Relaxed structures from a DFT study of interstitial N in BAs (F-43m)

They can include metastable forms and reference structures, such as a clean host or a free molecule. Learned potentials proposed many of the starting structures, and made any amorphous part.

A periodic cell (As27B27N, charge -1), relaxed in r2SCAN:
55
Lattice="-7.1767 0 7.1767 0 7.1767 7.1767 -7.1767 7.1767 0" pbc="T T T"
B -4.998 7.067 2.267
B -4.755 2.404 2.393
B -9.537 7.179 2.39
N -4.852 8.055 3.248
As -6.051 5.873 3.53
As -3.554 3.597 3.581
As -8.32 8.366 3.57
B -7.143 2.407 4.794
B -9.522 4.83 4.823
B -4.771 4.792 4.757
B -11.932 7.182 4.791
B -7.11 7.179 4.76
B -9.528 9.563 4.769
As -3.57 6.001 5.944
As -5.897 8.396 5.944
As -5.939 3.602 5.98
As -8.318 6.024 5.989
As -10.729 8.378 5.975
As -8.336 10.76 5.965
B -9.524 2.429 7.21
B -7.136 4.799 7.186
B -2.397 4.767 7.156
B -11.936 4.857 7.246
B -9.536 7.199 7.197
B -4.746 7.191 7.171
B -11.954 9.544 7.171
B -7.125 9.556 7.161
As -13.23 8.328 8.242
As -8.379 13.14 8.343
As -8.316 3.602 8.397
As -10.747 6.031 8.404
As -5.934 5.989 8.375
As -8.328 8.389 8.376
As -3.555 8.385 8.37
As -10.75 10.736 8.38
As -5.962 10.771 8.369
B -9.536 4.81 9.577
B -7.137 7.184 9.573
B -14.292 9.546 9.553
B -9.492 9.603 9.588
B -7.223 11.901 9.557
B -11.919 11.958 9.583
As -8.335 5.995 10.77
As -5.949 8.384 10.766
As -13.075 10.737 10.778
As -8.349 10.78 10.775
As -10.729 13.165 10.77
As -10.53 8.642 11.023
B -14.302 11.949 11.947
B -9.5 7.202 11.986
B -11.849 9.745 12.134
As -8.35 8.391 13.158
As -13.14 13.161 13.152
As -10.711 10.9 13.278
B -7.228 7.168 14.283

A periodic cell (As64B64N, charge -1), relaxed in r2SCAN:
129
Lattice="-9.5689 0 9.5689 0 9.5689 9.5689 -9.5689 9.5689 0" pbc="T T T"
B -0.008 2.389 2.382
B -7.178 4.798 2.4
As -3.59 3.599 3.581
As -5.971 6.002 3.585
As -8.371 8.375 3.584
As -10.771 10.766 3.585
B -7.173 2.408 4.798
B -2.404 2.391 4.778
B -9.575 4.804 4.806
B -4.783 4.794 4.782
B -7.175 7.179 4.785
B -9.576 9.561 4.78
B -7.186 11.949 4.772
As -5.972 3.601 5.989
As -8.373 6 5.995
As -3.583 5.992 5.972
As -10.772 8.368 5.98
As -5.975 8.381 5.974
As -13.158 10.763 5.982
As -8.384 10.759 5.977
As -10.775 13.156 5.974
B -9.573 2.414 7.195
B -11.981 4.805 7.198
B -7.175 4.793 7.183
B -2.398 4.783 7.173
B -9.579 7.183 7.193
B -4.783 7.18 7.172
B -0.01 7.18 7.173
B -11.988 9.534 7.171
B -16.746 9.574 7.186
B -7.181 9.562 7.174
B -9.597 11.936 7.177
B -14.351 11.959 7.182
B -4.8 11.95 7.171
B -7.216 14.336 7.159
As -13.27 8.31 8.237
As -8.37 3.604 8.389
As -10.787 5.993 8.383
As -5.976 5.988 8.376
As -8.371 8.381 8.385
As -3.592 8.379 8.372
As -10.784 10.731 8.39
As -15.536 10.761 8.387
As -5.995 10.765 8.374
As -8.403 13.145 8.368
As -13.151 13.152 8.379
As -10.773 15.551 8.37
B -12.217 7.042 9.437
B -14.332 9.53 9.549
B -4.886 14.262 9.548
B -9.577 4.798 9.572
B -7.173 7.181 9.572
B -2.397 7.179 9.569
B -9.503 9.616 9.587
B -4.79 9.572 9.569
B -0.003 9.57 9.568
B -11.96 11.948 9.58
B -16.742 11.96 9.569
B -7.196 11.959 9.573
B -2.404 11.962 9.565
B -14.352 14.35 9.569
B -9.58 14.352 9.571
B -7.185 16.739 9.562
N -12.021 8.009 10.434
As -13.277 5.851 10.702
As -15.538 8.361 10.749
As -10.772 3.592 10.756
As -8.371 5.995 10.769
As -5.983 8.382 10.77
As -13.117 10.728 10.778
As -17.939 10.764 10.763
As -8.355 10.805 10.781
As -3.597 10.77 10.765
As -6.031 13.129 10.764
As -15.542 13.153 10.769
As -10.769 13.16 10.772
As -13.16 15.551 10.766
As -8.381 15.551 10.763
As -10.77 17.945 10.765
As -10.545 8.635 11.031
B -11.985 4.785 11.925
B -14.333 7.164 11.926
B -16.738 9.558 11.948
B -14.339 11.943 11.948
B -7.179 4.781 11.952
B -9.494 7.196 12.008
B -4.79 7.177 11.962
B -7.17 9.584 11.973
B -2.4 9.569 11.96
B -9.557 12 11.994
B -4.794 11.966 11.961
B -11.965 14.354 11.966
B -9.573 16.746 11.962
B -11.876 9.733 12.126
As -10.778 6.003 13.119
As -13.115 8.388 13.119
As -15.544 10.758 13.147
As -17.951 13.156 13.146
As -8.348 8.394 13.194
As -5.98 10.779 13.165
As -13.166 13.159 13.159
As -8.365 13.19 13.178
As -15.562 15.552 13.154
As -10.771 15.555 13.16
As -13.165 17.944 13.157
As -10.742 10.892 13.279
B -9.594 4.786 14.326
B -11.957 7.188 14.34
B -14.339 9.555 14.337
B -14.368 14.345 14.343
B -7.193 7.181 14.351
B -9.556 9.599 14.388
B -4.795 9.569 14.354
B -11.966 12.032 14.425
B -11.973 16.741 14.353
As -10.768 8.385 15.548
As -15.568 13.149 15.539
As -17.969 15.549 15.533
As -13.186 15.546 15.536
As -15.597 17.943 15.517
As -13.165 10.77 15.55
As -8.364 10.788 15.577
As -10.78 13.205 15.594
B -11.965 9.576 16.747
B -14.455 16.725 16.655
As -10.769 10.773 17.945
As -13.184 13.147 17.936
As -15.593 15.527 17.914
As -17.947 17.942 17.94

A periodic cell (As27B27N, charge -1), relaxed in r2SCAN:
55
Lattice="-7.1767 0 7.1767 0 7.1767 7.1767 -7.1767 7.1767 0" pbc="T T T"
B -4.773 2.411 2.384
B -0.028 2.39 2.391
B -7.151 4.817 2.392
As -8.421 8.24 3.42
As -3.615 3.586 3.549
As -5.971 6.024 3.584
B -2.426 2.264 4.548
B -7.215 7.204 4.744
B -4.71 0.074 4.771
B -7.162 2.42 4.78
B -9.564 4.813 4.777
B -4.777 4.803 4.767
N -8.381 10.02 4.884
As -10.721 8.421 5.948
As -5.969 3.617 5.973
As -8.37 6.014 5.965
As -3.588 6.005 5.963
As -6.037 8.44 5.955
As -8.076 11.057 6.223
B -4.822 7.216 7.139
B -7.141 0.044 7.171
B -9.568 2.415 7.171
B -4.761 2.419 7.162
B -11.905 4.843 7.196
B -7.18 4.807 7.173
B -2.398 4.825 7.185
B -9.534 7.23 7.17
B -7.085 9.646 7.293
As -3.6 8.377 8.334
As -8.349 13.162 8.328
As -8.375 3.603 8.372
As -10.707 6.03 8.386
As -5.983 6.003 8.363
As -13.141 8.426 8.367
As -8.347 8.428 8.377
As -10.759 10.792 8.363
As -5.892 10.81 8.416
B -2.413 7.093 9.45
B -9.545 4.796 9.592
B -4.806 4.784 9.577
B -11.945 7.217 9.568
B -7.174 7.2 9.578
B -9.563 9.604 9.573
As -10.764 13.161 10.728
As -8.353 6.001 10.793
As -10.767 8.416 10.77
As -5.963 8.4 10.754
As -13.213 10.795 10.79
As -8.357 10.797 10.755
B -9.565 7.211 11.96
B -11.979 9.615 11.962
B -14.22 12.141 12.022
As -8.359 8.401 13.149
As -10.76 10.795 13.148
As -13.03 13.289 13.156

A periodic cell (As64B64N, charge -1), relaxed in r2SCAN:
129
Lattice="-9.5689 0 9.5689 0 9.5689 9.5689 -9.5689 9.5689 0" pbc="T T T"
B -4.765 2.385 2.39
B -7.204 9.532 2.386
B -9.568 11.933 2.42
As -8.426 8.205 3.418
As -10.832 10.73 3.539
As -3.58 3.591 3.592
As -5.983 5.986 3.582
B -9.633 9.383 4.537
B -7.213 7.168 4.747
B -2.395 2.376 4.77
B -4.787 4.786 4.769
B -4.801 9.576 4.785
N -8.414 9.958 4.883
As -10.77 8.357 5.95
As -5.978 3.593 5.973
As -8.377 5.983 5.968
As -3.601 5.988 5.972
As -6.034 8.409 5.964
As -13.153 10.764 5.977
As -10.762 13.15 5.969
As -8.101 11.012 6.222
B -4.815 7.19 7.148
B -4.787 2.386 7.17
B -11.932 4.801 7.174
B -7.182 4.782 7.168
B -2.399 4.777 7.157
B -14.323 7.186 7.167
B -9.555 7.193 7.164
B -16.739 9.565 7.173
B -11.945 9.561 7.156
B -9.572 11.993 7.208
B -7.088 9.62 7.301
As -8.369 3.585 8.373
As -10.734 5.995 8.375
As -5.986 5.983 8.361
As -13.138 8.387 8.37
As -8.36 8.398 8.377
As -3.599 8.371 8.354
As -15.547 10.764 8.374
As -10.759 10.763 8.366
As -5.9 10.787 8.439
As -13.16 13.153 8.365
As -8.352 13.168 8.375
As -10.763 15.534 8.354
B -2.403 7.162 9.536
B -9.556 14.326 9.535
B -11.938 2.392 9.577
B -14.333 4.791 9.572
B -9.556 4.782 9.575
B -4.795 4.775 9.561
B -11.946 7.179 9.565
B -7.175 7.177 9.565
B -14.347 9.561 9.565
B -9.566 9.571 9.571
B -4.748 9.57 9.588
B -16.752 11.948 9.574
B -11.965 11.947 9.561
B -7.151 11.97 9.584
B -9.569 19.127 9.561
As -10.76 13.147 10.743
As -8.369 15.497 10.699
As -10.778 17.915 10.732
As -10.739 3.584 10.782
As -13.14 5.988 10.769
As -8.36 5.979 10.772
As -15.544 8.377 10.759
As -10.761 8.377 10.77
As -5.97 8.374 10.759
As -17.948 10.749 10.775
As -13.164 10.763 10.769
As -8.362 10.768 10.761
As -3.575 10.755 10.756
As -15.553 13.144 10.77
As -5.96 13.164 10.774
As -13.16 15.539 10.75
B -9.591 16.618 11.833
B -2.422 9.552 11.917
B -11.967 14.327 11.942
B -7.17 14.349 11.948
B -11.948 4.781 11.963
B -14.348 7.177 11.956
B -9.563 7.174 11.961
B -4.784 7.168 11.952
B -11.963 9.567 11.963
B -7.167 9.568 11.957
B -14.373 11.934 11.976
B -9.563 11.958 11.952
B -16.744 14.337 11.974
As -13.159 13.148 13.149
As -8.368 13.156 13.148
As -10.772 15.524 13.124
As -13.156 17.935 13.143
As -10.761 5.985 13.161
As -13.166 8.38 13.161
As -8.364 8.373 13.155
As -15.602 10.759 13.192
As -10.761 10.767 13.153
As -5.971 10.765 13.152
As -17.928 13.143 13.196
As -15.537 15.549 13.157
B -11.964 7.179 14.35
B -9.563 9.567 14.348
B -11.958 11.959 14.35
B -7.17 11.96 14.346
B -9.569 14.347 14.34
B -11.951 16.738 14.337
B -14.345 19.133 14.346
B -16.618 12.105 14.429
B -19.133 14.353 14.354
B -14.291 14.397 14.351
B -16.736 16.743 14.352
As -10.762 8.374 15.546
As -13.158 10.769 15.546
As -8.366 10.764 15.544
As -10.758 13.157 15.544
As -17.93 15.548 15.549
As -13.12 15.57 15.534
As -15.539 17.942 15.546
As -15.442 13.257 15.569
B -11.961 9.569 16.738
B -9.563 11.957 16.741
B -19.132 16.739 16.738
B -14.309 11.984 16.764
B -16.713 14.377 16.753
As -10.76 10.762 17.937
As -15.52 15.568 17.938
As -17.937 17.938 17.935
As -13.118 13.176 17.952
B -16.732 16.739 19.125

A periodic cell (As27B27N, charge +1), relaxed in r2SCAN:
55
Lattice="-7.1767 0 7.1767 0 7.1767 7.1767 -7.1767 7.1767 0" pbc="T T T"
B -0.012 2.399 2.394
B -2.447 4.742 2.376
B -4.809 7.175 2.391
As -3.653 3.57 3.57
As -6.007 5.979 3.575
As -8.377 8.374 3.578
B -2.454 2.362 4.745
B -9.558 4.782 4.784
B -4.826 4.781 4.783
B -11.872 7.223 4.764
B -7.192 7.179 4.781
B -2.495 7.223 4.804
B -4.767 9.56 4.806
N -0.841 4.982 5.065
As -6.003 3.579 5.979
As -8.375 5.981 5.979
As -3.658 5.985 5.99
As -10.757 8.382 5.986
As -6.009 8.384 5.967
As -8.646 10.695 6.042
B -7.205 9.602 7.144
B -4.809 2.386 7.181
B -11.899 4.768 7.204
B -7.191 4.779 7.184
B -2.499 4.787 7.228
B -9.568 7.171 7.183
B -4.832 7.19 7.193
B -2.388 9.548 7.178
As -5.996 10.778 8.346
As -8.378 13.134 8.332
As -8.383 3.583 8.37
As -10.763 5.982 8.381
As -5.999 5.965 8.384
As -13.183 8.364 8.362
As -8.392 8.368 8.385
As -3.601 8.366 8.362
As -10.807 10.751 8.392
B -2.376 7.176 9.542
B -4.825 9.551 9.544
B -7.178 7.126 9.626
B -9.589 9.568 9.58
B -11.93 11.973 9.557
B -7.194 11.958 9.555
As -8.605 6.021 10.737
As -13.058 10.722 10.694
As -10.731 13.161 10.746
As -10.803 8.384 10.756
As -5.984 8.36 10.775
As -8.376 10.759 10.755
B -7.191 9.558 11.959
B -13.85 12.015 11.954
As -8.381 8.35 13.137
As -10.739 10.756 13.154
As -12.941 13.258 13.207
B -7.171 7.149 14.318

A periodic cell (As27B27N, atomic moments summing to 0.7 μB), relaxed in r2SCAN:
55
Lattice="-7.1767 0 7.1767 0 7.1767 7.1767 -7.1767 7.1767 0" pbc="T T T"
N -6.919 7.457 1.122
B -4.771 2.405 2.381
As -5.973 6.027 3.53
As -8.326 8.38 3.529
As -3.576 3.6 3.569
B -2.364 2.38 4.742
B -4.796 4.811 4.742
B -4.778 0.019 4.787
B -7.158 2.398 4.787
B -9.547 4.806 4.79
B -7.151 7.202 4.759
B -2.366 7.179 4.812
B -7.174 11.989 4.815
As -5.971 3.613 5.959
As -8.344 6.008 5.961
As -3.603 5.977 5.961
As -10.737 8.382 5.958
As -5.964 8.389 5.97
As -8.376 10.751 5.962
B -4.737 2.436 7.128
B -2.489 4.687 7.137
B -0.207 6.976 7.08
B -9.533 2.402 7.195
B -11.951 4.82 7.195
B -7.155 4.811 7.17
B -9.542 7.198 7.17
B -4.772 7.189 7.171
B -7.164 9.58 7.17
As -8.529 12.999 8.321
As -8.328 3.616 8.375
As -10.736 6.024 8.375
As -5.964 5.999 8.37
As -8.354 8.389 8.369
As -3.574 8.379 8.362
As -10.774 10.756 8.385
As -5.974 10.779 8.362
As -12.854 8.671 8.609
B -2.38 7.165 9.537
B -7.188 11.972 9.535
B -9.548 4.803 9.569
B -4.77 4.817 9.587
B -7.162 7.191 9.573
B -9.536 9.583 9.586
B -11.825 7.235 9.657
B -14.292 9.706 9.656
As -8.356 5.996 10.77
As -10.679 8.401 10.836
As -5.965 8.388 10.757
As -8.347 10.785 10.765
As -13.127 10.852 10.837
As -10.746 13.184 10.766
B -11.925 9.604 11.997
As -8.375 8.383 13.136
As -13.146 13.158 13.14
As -10.731 10.799 13.186

A periodic cell (As64B64N, atomic moments summing to 0.7 μB), relaxed in r2SCAN:
129
Lattice="-9.5689 0 9.5689 0 9.5689 9.5689 -9.5689 9.5689 0" pbc="T T T"
B -2.375 2.377 0.016
B -4.781 4.787 0.012
B -7.191 7.193 0.015
N -9.305 9.873 1.091
B -2.386 4.781 2.396
B -4.787 7.182 2.395
As -8.385 8.402 3.544
As -10.734 10.755 3.54
As -3.586 3.58 3.582
As -5.989 5.983 3.581
B -4.791 4.776 4.773
B -11.959 7.178 4.787
B -7.197 7.189 4.755
B -2.399 7.17 4.787
B -9.562 9.575 4.767
B -4.751 9.562 4.83
B -11.947 11.938 4.755
B -7.156 11.982 4.826
B -9.573 14.39 4.834
As -5.985 3.585 5.975
As -8.376 5.99 5.97
As -3.6 5.969 5.973
As -10.756 8.382 5.97
As -5.996 8.368 5.974
As -13.147 10.763 5.969
As -8.372 10.767 5.98
As -10.77 13.142 5.973
B -7.187 0 7.185
B -4.785 2.381 7.165
B -11.954 4.785 7.19
B -7.186 4.782 7.166
B -2.407 4.755 7.162
B -14.351 7.182 7.19
B -9.569 7.181 7.172
B -4.811 7.16 7.162
B -0.022 7.153 7.177
B -2.416 9.543 7.173
B -11.956 9.568 7.172
B -7.179 9.568 7.177
B -9.568 11.958 7.177
B -4.773 11.961 7.203
B -7.176 14.364 7.203
As -8.375 3.596 8.374
As -10.758 5.99 8.378
As -5.997 5.972 8.372
As -3.625 8.342 8.364
As -13.15 8.381 8.377
As -8.374 8.374 8.372
As -15.543 10.764 8.373
As -10.765 10.765 8.373
As -5.984 10.762 8.379
As -13.167 13.142 8.371
As -8.376 13.155 8.379
As -10.796 15.512 8.363
B -7.114 2.451 9.543
B -2.521 7.042 9.539
B -0.227 9.333 9.467
B -9.562 4.792 9.574
B -4.805 4.763 9.569
B -11.957 7.179 9.575
B -7.181 7.176 9.572
B -14.345 9.575 9.573
B -9.568 9.568 9.572
B -4.793 9.557 9.569
B -11.961 11.956 9.572
B -7.178 11.958 9.574
B -9.579 14.343 9.568
As -10.944 17.76 10.708
As -10.737 3.595 10.777
As -13.153 5.986 10.773
As -8.371 5.988 10.775
As -15.544 8.402 10.775
As -10.763 8.376 10.772
As -5.986 8.37 10.77
As -13.152 10.768 10.775
As -8.375 10.765 10.77
As -3.589 10.752 10.761
As -15.527 13.182 10.787
As -10.77 13.154 10.77
As -5.981 13.157 10.768
As -13.219 15.49 10.775
As -8.387 15.548 10.761
As -17.652 11.062 11.022
B -2.4 9.532 11.929
B -9.604 16.733 11.93
B -9.569 7.178 11.971
B -11.959 9.568 11.971
B -7.18 9.566 11.966
B -14.33 11.969 11.985
B -9.572 11.957 11.966
B -4.783 11.953 11.956
B -11.966 14.345 11.97
B -16.736 14.378 11.987
B -7.183 14.352 11.956
B -14.361 16.742 11.971
B -16.621 9.613 12.061
B -19.083 12.094 12.068
As -10.766 5.984 13.166
As -13.155 8.373 13.165
As -8.375 8.375 13.167
As -15.473 10.788 13.244
As -10.764 10.765 13.167
As -5.982 10.764 13.157
As -17.92 13.243 13.248
As -13.146 13.164 13.181
As -8.374 13.156 13.156
As -10.766 15.547 13.161
As -15.544 15.564 13.181
As -13.159 17.944 13.161
B -9.573 9.564 14.362
B -11.954 11.956 14.372
B -7.181 11.955 14.352
B -9.571 14.348 14.356
B -14.346 14.36 14.375
B -16.75 16.752 14.373
B -14.356 19.135 14.355
As -10.774 8.365 15.551
As -13.149 10.764 15.574
As -8.375 10.764 15.553
As -15.534 13.174 15.587
As -10.76 13.158 15.562
As -17.946 15.562 15.576
As -13.149 15.558 15.564
As -15.549 17.949 15.562
B -9.568 11.948 16.755
As -10.805 10.751 17.906
As -17.956 17.907 17.907
As -13.142 13.161 17.964
As -15.548 15.566 17.964

A periodic cell (As27B27N, atomic moments summing to 0.7 μB), relaxed in r2SCAN:
55
Lattice="-7.1767 0 7.1767 0 7.1767 7.1767 -7.1767 7.1767 0" pbc="T T T"
B -2.401 2.393 0.01
B -2.393 0.02 2.414
B -4.781 2.373 2.438
B -7.198 4.765 2.436
B -4.795 7.169 2.384
As -3.58 3.615 3.58
As -5.987 5.981 3.59
As -8.349 8.397 3.58
B -4.564 0.216 4.677
B -7.176 2.375 4.812
B -2.295 2.506 4.758
B -9.593 4.794 4.812
B -4.787 4.79 4.79
B -0.038 4.767 4.756
B -7.178 7.183 4.789
B -2.406 7.174 4.79
B -4.795 9.562 4.79
N -12.092 6.797 5.885
As -10.609 8.544 5.944
As -5.979 3.591 5.98
As -8.379 5.992 5.979
As -3.596 5.981 5.988
As -5.987 8.373 5.989
As -8.356 10.791 6.001
B -4.766 2.4 7.158
B -7.182 4.788 7.177
B -9.574 7.204 7.157
B -4.788 7.179 7.19
B -7.183 9.554 7.207
B -9.587 11.966 7.204
B -4.838 11.833 7.289
B -7.281 14.322 7.266
As -10.801 5.989 8.328
As -13.15 8.351 8.337
As -8.377 3.595 8.369
As -5.987 5.982 8.374
As -8.383 8.363 8.383
As -3.595 8.376 8.385
As -10.78 10.765 8.384
As -8.432 13.15 8.444
As -5.999 10.688 8.459
B -7.155 2.391 9.544
B -9.591 4.813 9.543
B -4.79 4.802 9.583
B -7.178 7.173 9.579
B -9.578 9.567 9.585
As -10.728 13.167 10.736
As -8.391 5.989 10.754
As -10.778 8.365 10.759
As -5.986 8.377 10.76
As -13.155 10.765 10.761
As -8.394 10.753 10.803
As -8.386 8.351 13.17
As -10.8 10.758 13.172
As -13.435 12.885 13.407

A periodic cell (As64B64N, atomic moments summing to 0.7 μB), relaxed in r2SCAN:
129
Lattice="-9.5689 0 9.5689 0 9.5689 9.5689 -9.5689 9.5689 0" pbc="T T T"
B -4.8 4.761 0.045
B -2.389 2.34 0.064
B -9.487 7.213 2.314
B -2.382 0.013 2.389
B -4.785 2.382 2.416
B -7.183 4.786 2.411
B -2.393 4.785 2.403
B -4.783 7.18 2.4
As -3.59 3.594 3.599
As -5.981 5.989 3.597
As -8.334 8.405 3.568
As -10.752 10.791 3.581
B -11.732 7.362 4.569
B -7.182 2.397 4.796
B -2.386 2.4 4.788
B -9.585 4.808 4.788
B -4.785 4.79 4.792
B -7.175 7.188 4.786
B -2.392 7.181 4.793
B -14.349 9.568 4.796
B -4.782 9.575 4.793
B -9.491 9.651 4.758
B -9.567 14.357 4.792
N -11.94 6.415 5.568
As -5.985 3.599 5.986
As -8.384 5.998 5.977
As -3.589 5.988 5.988
As -5.98 8.38 5.987
As -10.648 8.498 5.956
As -13.156 10.777 5.98
As -8.343 10.795 5.99
As -10.764 13.165 5.988
B -7.175 0.009 7.179
B -9.583 2.409 7.178
B -4.783 2.401 7.178
B -7.185 4.797 7.176
B -9.586 7.185 7.165
B -4.785 7.181 7.184
B -11.952 9.577 7.153
B -7.182 9.562 7.187
B -2.393 9.572 7.188
B -4.801 11.932 7.211
B -9.567 11.965 7.182
B -7.19 14.346 7.194
B -11.96 14.359 7.183
B -9.568 16.749 7.185
As -8.38 3.604 8.374
As -10.803 5.973 8.368
As -5.985 5.988 8.376
As -13.146 8.368 8.364
As -8.385 8.368 8.378
As -3.59 8.379 8.383
As -5.997 10.747 8.398
As -15.544 10.776 8.374
As -10.765 10.768 8.375
As -13.156 13.166 8.377
As -8.38 13.156 8.389
As -10.764 15.557 8.38
B -9.557 0.014 9.563
B -7.172 2.408 9.567
B -9.581 4.795 9.567
B -4.782 4.794 9.572
B -16.739 7.183 9.577
B -11.968 7.172 9.579
B -7.183 7.176 9.575
B -2.388 7.186 9.573
B -14.336 9.578 9.561
B -9.575 9.567 9.576
B -4.787 9.559 9.591
B -11.958 11.968 9.571
B -7.186 11.956 9.589
B -9.567 14.36 9.577
As -8.338 15.557 10.744
As -10.765 3.594 10.773
As -13.162 5.979 10.779
As -8.381 5.986 10.771
As -15.53 8.385 10.76
As -10.772 8.376 10.772
As -5.99 8.367 10.778
As -3.587 10.748 10.797
As -17.93 10.783 10.763
As -13.151 10.778 10.771
As -8.383 10.764 10.78
As -5.995 13.148 10.801
As -15.544 13.172 10.771
As -10.765 13.166 10.773
As -13.154 15.563 10.767
As -10.751 17.962 10.751
B -16.714 9.592 11.95
B -9.558 2.409 11.959
B -7.173 4.794 11.967
B -9.574 7.18 11.969
B -11.962 9.575 11.97
B -7.182 9.567 11.974
B -14.336 11.987 11.97
B -9.575 11.965 11.975
B -11.946 14.385 11.961
B -14.35 16.747 11.969
As -10.637 15.583 13.031
As -13.155 17.98 13.129
As -10.766 5.985 13.166
As -13.157 8.38 13.165
As -8.381 8.378 13.168
As -15.531 10.786 13.16
As -10.772 10.775 13.172
As -5.988 10.764 13.176
As -17.934 13.168 13.164
As -13.142 13.188 13.181
As -8.384 13.163 13.177
As -15.551 15.56 13.174
B -7.182 7.18 14.364
B -9.574 9.575 14.364
B -16.739 11.964 14.359
B -11.967 11.969 14.373
B -14.41 14.315 14.374
As -10.766 8.379 15.559
As -13.161 10.769 15.566
As -8.382 10.777 15.56
As -15.577 13.126 15.572
As -10.805 13.184 15.574
As -17.943 15.553 15.561
As -15.553 17.942 15.557
As -13.393 15.301 15.839
B -14.422 16.746 16.812
B -12.035 14.21 16.91
As -17.935 17.949 17.944
As -10.765 10.772 17.95
As -15.581 15.537 17.991
As -13.186 13.052 18.064

A periodic cell (As27B27N, atomic moments summing to 0.7 μB), relaxed in r2SCAN:
55
Lattice="-7.1767 0 7.1767 0 7.1767 7.1767 -7.1767 7.1767 0" pbc="T T T"
B -2.355 4.719 2.422
B -4.764 7.125 2.412
B -9.528 7.17 2.369
As -8.251 8.357 3.477
As -3.568 3.553 3.565
As -5.968 5.941 3.598
B -2.139 2.558 4.599
B -4.751 4.743 4.785
B -7.166 7.162 4.775
N -9.479 8.93 5.718
As -8.204 10.881 5.929
As -5.954 3.546 5.969
As -8.375 5.956 5.976
As -3.557 5.956 5.958
As -5.963 8.358 5.955
As -10.954 8.08 6.214
B -7.162 9.552 7.144
B -9.518 11.938 7.132
B -7.15 4.763 7.16
B -4.759 7.157 7.151
B -11.979 9.524 7.21
B -4.759 11.903 7.188
B -9.597 6.997 7.299
As -5.949 5.962 8.347
As -8.376 8.333 8.325
As -3.561 8.347 8.349
As -10.713 10.723 8.325
As -8.337 3.563 8.356
As -13.137 8.334 8.383
As -5.963 10.715 8.363
As -8.344 13.125 8.356
As -10.753 5.85 8.451
B -7.158 7.166 9.536
B -9.54 9.529 9.548
B -14.273 9.564 9.521
B -11.897 11.944 9.526
B -4.756 9.53 9.557
B -7.152 11.926 9.563
As -8.333 5.966 10.739
As -10.734 8.341 10.749
As -5.96 8.347 10.743
As -8.351 10.728 10.746
As -13.087 10.762 10.727
As -10.716 13.141 10.742
B -9.534 7.149 11.947
B -11.929 9.543 11.944
B -7.151 9.538 11.949
B -14.234 12.022 11.917
B -11.952 14.309 11.93
B -9.543 11.929 11.951
As -8.342 8.342 13.143
As -10.737 10.732 13.143
As -13.103 13.141 13.155
B -9.535 9.541 14.343
B -14.325 14.325 14.35

A periodic cell (As27B27N, atomic moments summing to 0.6 μB), relaxed in r2SCAN:
55
Lattice="-7.1767 0 7.1767 0 7.1767 7.1767 -7.1767 7.1767 0" pbc="T T T"
B -4.832 4.822 0.019
B -0.31 2.112 2.118
B -2.398 4.766 2.408
As -3.618 3.59 3.584
As -5.995 6.015 3.558
As -8.491 8.331 3.596
B -4.837 0.018 4.832
B -2.401 2.403 4.772
B -4.822 4.794 4.779
B -7.21 7.187 4.763
B -2.394 7.156 4.801
B -4.818 9.555 4.762
B -7.183 11.974 4.806
As -10.727 8.373 5.941
As -5.995 3.578 5.987
As -8.385 5.972 5.962
As -3.616 5.979 5.973
As -6.013 8.374 5.962
As -8.38 10.77 5.967
B -4.625 2.482 7.096
B -2.493 9.597 7.141
B -7.203 4.773 7.179
B -2.403 4.789 7.159
B -9.562 7.174 7.177
B -4.829 7.172 7.167
B -7.192 9.576 7.175
B -0.267 7.296 7.309
As -8.459 3.614 8.328
N -14.237 8.277 8.32
As -10.731 5.949 8.372
As -6.008 5.97 8.366
As -8.372 8.372 8.37
As -3.651 8.374 8.362
As -10.702 10.821 8.364
As -6.014 10.782 8.373
As -8.497 13.131 8.39
As -12.523 8.606 8.584
B -4.829 4.747 9.556
B -2.523 7.135 9.599
B -7.189 7.172 9.58
B -9.546 9.576 9.583
B -4.826 9.577 9.575
B -7.209 11.992 9.559
B -11.801 7.119 9.657
As -13.203 10.685 10.696
As -8.377 5.97 10.766
As -10.691 8.365 10.829
As -6.009 8.379 10.776
As -8.377 10.788 10.776
As -10.866 13.134 10.793
B -7.209 9.565 11.981
B -9.617 11.964 11.963
As -8.468 8.397 13.124
As -10.85 10.793 13.135
As -13.233 13.252 13.256

A periodic cell (As27B27N, charge +1), relaxed in HSE06:
55
Lattice="-7.1767 0 7.1767 0 7.1767 7.1767 -7.1767 7.1767 0" pbc="T T T"
N -7.189 7.188 0.848
B -4.77 2.407 2.368
B -2.405 4.767 2.368
B -2.431 0.034 2.461
B -0.03 2.428 2.46
B -7.145 4.748 2.457
B -4.747 7.14 2.458
As -3.588 3.587 3.585
As -5.967 5.965 3.64
As -8.386 8.386 3.64
B -2.41 2.412 4.82
B -4.766 4.763 4.82
B -7.177 7.176 4.812
As -6 3.565 5.972
As -8.38 5.972 5.979
As -3.569 5.996 5.972
As -10.784 8.355 5.972
As -5.974 8.379 5.98
As -8.354 10.787 5.973
B -7.179 4.773 7.171
B -9.579 7.173 7.171
B -4.775 7.178 7.171
B -12.01 9.518 7.178
B -7.175 9.579 7.171
B -9.521 12.01 7.179
As -5.978 5.977 8.343
As -8.375 8.374 8.343
As -8.366 3.571 8.354
As -10.777 5.983 8.355
As -3.575 8.366 8.354
As -10.766 10.764 8.352
As -5.987 10.779 8.354
As -13.119 8.404 8.623
As -8.411 13.125 8.623
B -4.786 4.785 9.547
B -7.177 7.176 9.532
B -9.568 9.567 9.546
As -8.379 5.973 10.704
As -10.761 8.386 10.746
As -5.975 8.379 10.703
As -13.143 10.77 10.75
As -8.387 10.76 10.747
As -10.772 13.143 10.748
B -7.186 4.764 11.886
B -9.595 7.163 11.88
B -4.76 7.19 11.883
B -7.167 9.59 11.883
B -11.96 9.569 11.961
B -9.571 11.959 11.96
As -8.453 8.442 12.964
As -13.079 13.089 12.969
As -10.765 10.764 13.15
B -7.179 7.18 13.825
B -9.553 9.55 14.335
B -11.977 11.978 14.336
